Relaxed structures: Cs2ZrBr5I

Biaxial strain was applied to Cs2ZrBr5I in the (100) plane. Positive strain is tensile. Indices refer to the conventional cell of the ordered crystal (I4mm). On the cubic axes of the simpler crystal in which Br and I aren't told apart, (100) is of the type {110}. The atoms and the rest of the lattice relaxed, so that the only stress is the imposed one.

Cs2ZrBr5I (I4mm), relaxed in rev-vdW-DF2 (CP2K):
{"group": "I4mm", "cell": {"a": 7.823, "c": 11.021}, "sites": [["Br", "2a", 0, 0, 0.9926], ["Br", "8c", 0.2395, 0.2395, 0.7485], ["Cs", "4b", 0, 0.5, 0], ["I", "2a", 0, 0, 0.4898], ["Zr", "2a", 0, 0, 0.7523]]}

Cs2ZrBr5I (I4mm), -1.6% biaxial strain in the (100) plane, relaxed in r2SCAN (our DFT code):
{"group": "Imm2", "cell": {"a": 7.779, "b": 8.002, "c": 10.972}, "sites": [["Br", "2a", 0, 0, 0.0078], ["Br", "8e", 0.239, 0.2333, 0.2514], ["Cs", "2b", 0, 0.5, 0.0026], ["Cs", "2b", 0, 0.5, 0.4977], ["I", "2a", 0, 0, 0.5102], ["Zr", "2a", 0, 0, 0.2473]]}

Cs2ZrBr5I (I4mm), -1.6% biaxial strain in the (100) plane, relaxed in PBEsol (our DFT code):
{"group": "Imm2", "cell": {"a": 7.631, "b": 7.852, "c": 10.762}, "sites": [["Br", "2a", 0, 0, 0.0048], ["Br", "8e", 0.2418, 0.2359, 0.2517], ["Cs", "2b", 0, 0.5, 0.0023], ["Cs", "2b", 0, 0.5, 0.4977], ["I", "2a", 0, 0, 0.5127], ["Zr", "2a", 0, 0, 0.247]]}

Cs2ZrBr5I (I4mm), -1.6% biaxial strain in the (100) plane, relaxed in rev-vdW-DF2 (CP2K):
{"group": "Imm2", "cell": {"a": 7.696, "b": 7.915, "c": 10.847}, "sites": [["Br", "2a", 0, 0, 0.0039], ["Br", "8e", 0.2427, 0.2371, 0.2517], ["Cs", "2b", 0, 0.5, 0.0029], ["Cs", "2b", 0, 0.5, 0.4971], ["I", "2a", 0, 0, 0.5132], ["Zr", "2a", 0, 0, 0.2475]]}

Cs2ZrBr5I (I4mm), -0.8% biaxial strain in the (100) plane, relaxed in r2SCAN (our DFT code):
{"group": "Imm2", "cell": {"a": 7.842, "b": 7.95, "c": 11.061}, "sites": [["Br", "2a", 0, 0, 0.0096], ["Br", "8e", 0.2374, 0.2346, 0.2514], ["Cs", "2b", 0, 0.5, 0.0013], ["Cs", "2b", 0, 0.5, 0.499], ["I", "2a", 0, 0, 0.5086], ["Zr", "2a", 0, 0, 0.2473]]}

Cs2ZrBr5I (I4mm), -0.8% biaxial strain in the (100) plane, relaxed in PBEsol (our DFT code):
{"group": "Imm2", "cell": {"a": 7.693, "b": 7.799, "c": 10.85}, "sites": [["Br", "2a", 0, 0, 0.0066], ["Br", "8e", 0.2402, 0.2373, 0.2516], ["Cs", "2b", 0, 0.5, 0.001], ["Cs", "2b", 0, 0.5, 0.499], ["I", "2a", 0, 0, 0.511], ["Zr", "2a", 0, 0, 0.247]]}

Cs2ZrBr5I (I4mm), -0.8% biaxial strain in the (100) plane, relaxed in rev-vdW-DF2 (CP2K):
{"group": "Imm2", "cell": {"a": 7.759, "b": 7.865, "c": 10.935}, "sites": [["Br", "2a", 0, 0, 0.0057], ["Br", "8e", 0.2411, 0.2384, 0.2516], ["Cs", "2b", 0, 0.5, 0.0013], ["Cs", "2b", 0, 0.5, 0.4986], ["I", "2a", 0, 0, 0.5116], ["Zr", "2a", 0, 0, 0.2476]]}

Cs2ZrBr5I (I4mm), +0.8% biaxial strain in the (100) plane, relaxed in r2SCAN (our DFT code):
{"group": "Imm2", "cell": {"a": 7.867, "b": 7.969, "c": 11.239}, "sites": [["Br", "2a", 0, 0, 0.987], ["Br", "8e", 0.2367, 0.2341, 0.7487], ["Cs", "2b", 0, 0.5, 0.5007], ["Cs", "2b", 0, 0.5, 0.9988], ["I", "2a", 0, 0, 0.4946], ["Zr", "2a", 0, 0, 0.7526]]}

Cs2ZrBr5I (I4mm), +0.8% biaxial strain in the (100) plane, relaxed in PBEsol (VASP):
{"group": "Imm2", "cell": {"a": 7.72, "b": 7.821, "c": 11.023}, "sites": [["Br", "2a", 0, 0, 0.9899], ["Br", "8e", 0.2395, 0.2368, 0.7485], ["Cs", "2b", 0, 0.5, 0.501], ["Cs", "2b", 0, 0.5, 0.999], ["I", "2a", 0, 0, 0.492], ["Zr", "2a", 0, 0, 0.7528]]}

Cs2ZrBr5I (I4mm), +0.8% biaxial strain in the (100) plane, relaxed in rev-vdW-DF2 (CP2K):
{"group": "Imm2", "cell": {"a": 7.784, "b": 7.884, "c": 11.112}, "sites": [["Br", "2a", 0, 0, 0.9908], ["Br", "8e", 0.2405, 0.2379, 0.7485], ["Cs", "2b", 0, 0.5, 0.5013], ["Cs", "2b", 0, 0.5, 0.9989], ["I", "2a", 0, 0, 0.4914], ["Zr", "2a", 0, 0, 0.7523]]}

Cs2ZrBr5I (I4mm), +1.6% biaxial strain in the (100) plane, relaxed in r2SCAN (our DFT code):
{"group": "Imm2", "cell": {"a": 7.834, "b": 8.032, "c": 11.328}, "sites": [["Br", "2a", 0, 0, 0.9853], ["Br", "8e", 0.2375, 0.2324, 0.7488], ["Cs", "2b", 0, 0.5, 0.5014], ["Cs", "2b", 0, 0.5, 0.998], ["I", "2a", 0, 0, 0.4962], ["Zr", "2a", 0, 0, 0.7526]]}

Cs2ZrBr5I (I4mm), +1.6% biaxial strain in the (100) plane, relaxed in PBEsol (our DFT code):
{"group": "Imm2", "cell": {"a": 7.684, "b": 7.879, "c": 11.112}, "sites": [["Br", "2a", 0, 0, 0.9881], ["Br", "8e", 0.2403, 0.2351, 0.7485], ["Cs", "2b", 0, 0.5, 0.5017], ["Cs", "2b", 0, 0.5, 0.9982], ["I", "2a", 0, 0, 0.4937], ["Zr", "2a", 0, 0, 0.7528]]}

Cs2ZrBr5I (I4mm), +1.6% biaxial strain in the (100) plane, relaxed in rev-vdW-DF2 (CP2K):
{"group": "Imm2", "cell": {"a": 7.753, "b": 7.947, "c": 11.2}, "sites": [["Br", "2a", 0, 0, 0.9891], ["Br", "8e", 0.2413, 0.2363, 0.7486], ["Cs", "2b", 0, 0.5, 0.5024], ["Cs", "2b", 0, 0.5, 0.9977], ["I", "2a", 0, 0, 0.4929], ["Zr", "2a", 0, 0, 0.7522]]}

Cs2ZrBr5I (I4mm), +1.6% biaxial strain in the (100) plane, other dimensions held, relaxed in r2SCAN (our DFT code):
{"group": "Imm2", "cell": {"a": 7.906, "b": 8.032, "c": 11.328}, "sites": [["Br", "2a", 0, 0, 0.9852], ["Br", "8e", 0.2356, 0.2324, 0.7489], ["Cs", "2b", 0, 0.5, 0.5007], ["Cs", "2b", 0, 0.5, 0.9987], ["I", "2a", 0, 0, 0.4961], ["Zr", "2a", 0, 0, 0.7526]]}

Cs2ZrBr5I (I4mm), +1.6% biaxial strain in the (100) plane, other dimensions held, relaxed in PBEsol (our DFT code):
{"group": "Imm2", "cell": {"a": 7.755, "b": 7.879, "c": 11.112}, "sites": [["Br", "2a", 0, 0, 0.988], ["Br", "8e", 0.2384, 0.2351, 0.7486], ["Cs", "2b", 0, 0.5, 0.5008], ["Cs", "2b", 0, 0.5, 0.999], ["I", "2a", 0, 0, 0.4937], ["Zr", "2a", 0, 0, 0.7528]]}

Cs2ZrBr5I (I4mm), +1.6% biaxial strain in the (100) plane, other dimensions held, relaxed in rev-vdW-DF2 (CP2K):
{"group": "Imm2", "cell": {"a": 7.821, "b": 7.947, "c": 11.2}, "sites": [["Br", "2a", 0, 0, 0.989], ["Br", "8e", 0.2395, 0.2362, 0.7486], ["Cs", "2b", 0, 0.5, 0.5016], ["Cs", "2b", 0, 0.5, 0.9986], ["I", "2a", 0, 0, 0.4927], ["Zr", "2a", 0, 0, 0.7522]]}
